Crystal record: Hg2Zn2SeTe3 (P-4m2)

Hg2Zn2SeTe3 was modelled from Cd2Zn2SeTe3 (P-4m2; itself made from ZnTe by substitution) by replacing Cd by Hg.

Method
HSE06: hybrid DFT (VASP), gave the structure
G0W0@HSE06: many-body GW (VASP), at the HSE06 geometry
r2SCAN: meta-GGA DFT (VASP), relaxed for itself

Computing times, on virtual CPUs of a shared Intel Xeon server
Method | k-points | One run
HSE06 (VASP) | 3×3×1 | not given
r2SCAN (VASP) | 6×6×2 | not given
TASK (GPAW) | 6×6×2 | 3.9 min on 2 CPUs
PBEsol0 (VASP) | 3×3×1 | not given
G0W0@HSE06 (VASP) | 3×3×1 | not given
One run is the wall time to compute the 8-atom cell from scratch, at fixed geometry with those k-points, plus any analysis of its bands, orbitals and charges, which differs between methods. Semilocal runs correct the energies, forces and stresses of HSE06 (VASP) for a coarse k-mesh, and a single run's time leaves them out.

The G0W0@HSE06 gap is rough, as its basis and k-mesh aren't fully converged. Spin-orbit coupling is left out of the properties listed below, though the crystal holds Hg and Te. Optical values are for the mean permittivity over polarisations, from direct transitions, broadened by 0.1 eV or more, and lack excitons, local fields and phonons. They have a k-mesh of their own (10×10×4), which can leave them a few per cent off. For G0W0@HSE06 they come from the transitions of r2SCAN, all moved by the difference between the direct gaps, which can jump by a few tenths of an eV where that gap changes its k-point or its bands. For HSE06 they come from its own bands, often on a coarser mesh. The onset of absorption is not the band gap. In tests on known crystals, it was typically 23% too low in PBEsol and 8% too low in r2SCAN, but 9% too high with the hybrid HSE06. In tests on transparent crystals, the index at 589 nm was typically 11% too high in PBEsol and 6% too high in r2SCAN, and 3 or 4% off with the hybrid HSE06. The HSE06 k-mesh is coarse, which can put its gap about 0.1 eV off.

Structure
The crystal is tetragonal (P-4m2). Its primitive cell in extended XYZ format, in Å:
8
Lattice="4.4114 0 0 0 4.4114 0 0 0 12.514" pbc="T T T"
Zn 0 2.206 7.544
Zn 2.206 0 4.97
Se 0 0 6.257
Hg 2.206 0 10.773
Hg 0 2.206 1.741
Te 2.206 2.206 9.029
Te 0 0 0
Te 2.206 2.206 3.485

Properties
Band gap (eV): HSE06 gives 0.69, G0W0@HSE06 gives 0.77, r2SCAN gives 0.22
Formation energy (eV/atom): HSE06 gives −0.471, r2SCAN gives −0.406
Volume per atom (Å³): HSE06 gives 30.44, r2SCAN gives 30.29
Onset of strong absorption (10 per μm), in eV: HSE06 gives 2.12, G0W0@HSE06 gives 2.02, r2SCAN gives 1.59
Reflectance at 589 nm (%): HSE06 gives 27.8, G0W0@HSE06 gives 31.8, r2SCAN gives 31.9
Refractive index at 589 nm: HSE06 gives 3.15, G0W0@HSE06 gives 3.47, r2SCAN gives 3.34

In HSE06 the gap is direct; the valence edge is mainly Te p; the conduction edge is mainly Hg s and Te s. The hybrid PBEsol0 in the program VASP disagrees on the band gap, giving 1.26 eV.

Stability
At 0 K, PBEsol in the program VASP finds no imaginary vibration at the zone centre.